Relaxed structures: CsVN2

One point defect at a time was put into CsVN2: V vacancy; Cs interstitial. The perfect cell has 32 atoms. Its lattice was held, and the atoms relaxed.

A neutral V vacancy in CsVN2 (Fd-3m), 32-atom cell, spin-polarized, relaxed in r2SCAN:
{"group": "P-43m", "cell": {"a": 8.317}, "sites": [["Cs", "1b", 0.5, 0.5, 0.5], ["Cs", "3d", 0, 0, 0.5], ["Cs", "4e", 0.2256, 0.2256, 0.7744], ["N", "4e", 0.139, 0.139, 0.139], ["N", "12i", 0.1233, 0.3775, 0.3775], ["V", "3c", 0, 0.5, 0.5], ["V", "4e", 0.2545, 0.2545, 0.2545]]}

A neutral V vacancy in CsVN2 (Fd-3m), 32-atom cell, spin-polarized, relaxed in PBEsol (doubtful):
{"group": "P-43m", "cell": {"a": 8.281}, "sites": [["Cs", "1b", 0.5, 0.5, 0.5], ["Cs", "3d", 0, 0, 0.5], ["Cs", "4e", 0.2221, 0.2221, 0.7779], ["N", "4e", 0.1367, 0.1367, 0.1367], ["N", "12i", 0.123, 0.3769, 0.3769], ["V", "3c", 0, 0.5, 0.5], ["V", "4e", 0.2531, 0.2531, 0.2531]]}

A neutral V vacancy in CsVN2 (Fd-3m), 32-atom cell, spin-polarized, relaxed in r2SCAN+rVV10:
{"group": "P-43m", "cell": {"a": 8.292}, "sites": [["Cs", "1b", 0.5, 0.5, 0.5], ["Cs", "3d", 0, 0, 0.5], ["Cs", "4e", 0.2272, 0.2272, 0.7728], ["N", "4e", 0.1372, 0.1372, 0.1372], ["N", "12i", 0.123, 0.377, 0.377], ["V", "3c", 0, 0.5, 0.5], ["V", "4e", 0.2533, 0.2533, 0.2533]]}

A neutral Cs interstitial in CsVN2 (Fd-3m), 32-atom cell, relaxed in r2SCAN:
33
Lattice="0 0 8.3173 8.3173 0 0 0 8.3173 0" pbc="T T T"
Cs 3.908 0.144 0.144
N 1.202 0.93 0.93
N 3.105 3.063 0.921
N 5.198 5.265 1.053
N 7.415 7.342 1.168
V 2.076 1.985 1.985
Cs 6.304 2.043 2.043
Cs 2.025 6.304 2.073
V 6.312 6.26 2.085
N 0.893 2.945 2.945
N 7.387 5.148 3.014
N 3.105 0.921 3.063
N 5.318 7.321 3.162
Cs 3.462 3.66 3.66
V 0.063 4.064 4.064
V 4.203 8.309 4.164
Cs 8.313 8.282 4.205
N 7.387 3.014 5.148
N 1.173 5.075 5.075
Cs 5.532 5.07 5.07
N 3.185 7.22 5.171
N 5.198 1.053 5.265
V 2.132 6.174 6.174
Cs 2.025 2.073 6.304
V 6.312 2.085 6.26
Cs 6.301 7.015 7.015
N 3.185 5.171 7.22
N 1.068 7.221 7.221
N 7.415 1.168 7.342
N 5.318 3.162 7.321
V 4.203 4.164 8.309
Cs 8.313 4.205 8.282
V 0.104 8.303 8.303

A neutral Cs interstitial in CsVN2 (Fd-3m), 32-atom cell, relaxed in PBEsol:
33
Lattice="0 0 8.2807 8.2807 0 0 0 8.2807 0" pbc="T T T"
Cs 3.877 0.135 0.135
N 1.221 0.911 0.911
N 3.093 3.049 0.915
N 5.171 5.257 1.049
N 7.389 7.314 1.169
V 2.07 1.974 1.974
Cs 6.284 2.023 2.023
V 6.285 6.239 2.081
Cs 2.008 6.278 2.08
N 0.874 2.92 2.92
N 3.093 0.915 3.049
N 7.35 5.127 3.008
N 5.307 7.295 3.161
Cs 3.443 3.636 3.636
V 0.061 4.042 4.042
V 4.187 8.277 4.152
Cs 8.271 8.255 4.189
N 1.19 5.035 5.035
N 7.35 3.008 5.127
Cs 5.49 5.051 5.051
N 3.174 7.183 5.144
N 5.171 1.049 5.257
V 2.12 6.138 6.138
V 6.285 2.081 6.239
Cs 2.008 2.08 6.278
Cs 6.272 6.989 6.989
N 3.174 5.144 7.183
N 1.051 7.176 7.176
N 7.389 1.169 7.314
N 5.307 3.161 7.295
V 4.187 4.152 8.277
Cs 8.271 4.189 8.255
V 0.107 8.26 8.26

A neutral Cs interstitial in CsVN2 (Fd-3m), 32-atom cell, relaxed in r2SCAN+rVV10:
33
Lattice="0 0 8.2918 8.2918 0 0 0 8.2918 0" pbc="T T T"
Cs 3.901 0.146 0.146
N 1.201 0.925 0.925
N 3.089 3.055 0.913
N 5.179 5.249 1.055
N 7.393 7.323 1.17
V 2.066 1.979 1.979
Cs 6.287 2.04 2.04
V 6.293 6.243 2.081
Cs 2.022 6.282 2.062
N 0.878 2.931 2.931
N 7.367 5.134 3.005
N 3.089 0.913 3.055
N 5.304 7.302 3.153
Cs 3.452 3.645 3.645
V 0.063 4.052 4.052
V 4.189 8.286 4.152
Cs 8.289 8.252 4.191
N 7.367 3.005 5.134
N 1.175 5.058 5.058
Cs 5.514 5.051 5.051
N 5.179 1.055 5.249
N 3.178 7.198 5.158
V 6.293 2.081 6.243
V 2.125 6.155 6.155
Cs 2.022 2.062 6.282
Cs 6.283 6.992 6.992
N 3.178 5.158 7.198
N 1.062 7.197 7.197
N 7.393 1.17 7.323
N 5.304 3.153 7.302
V 4.189 4.152 8.286
Cs 8.289 4.191 8.252
V 0.101 8.278 8.278
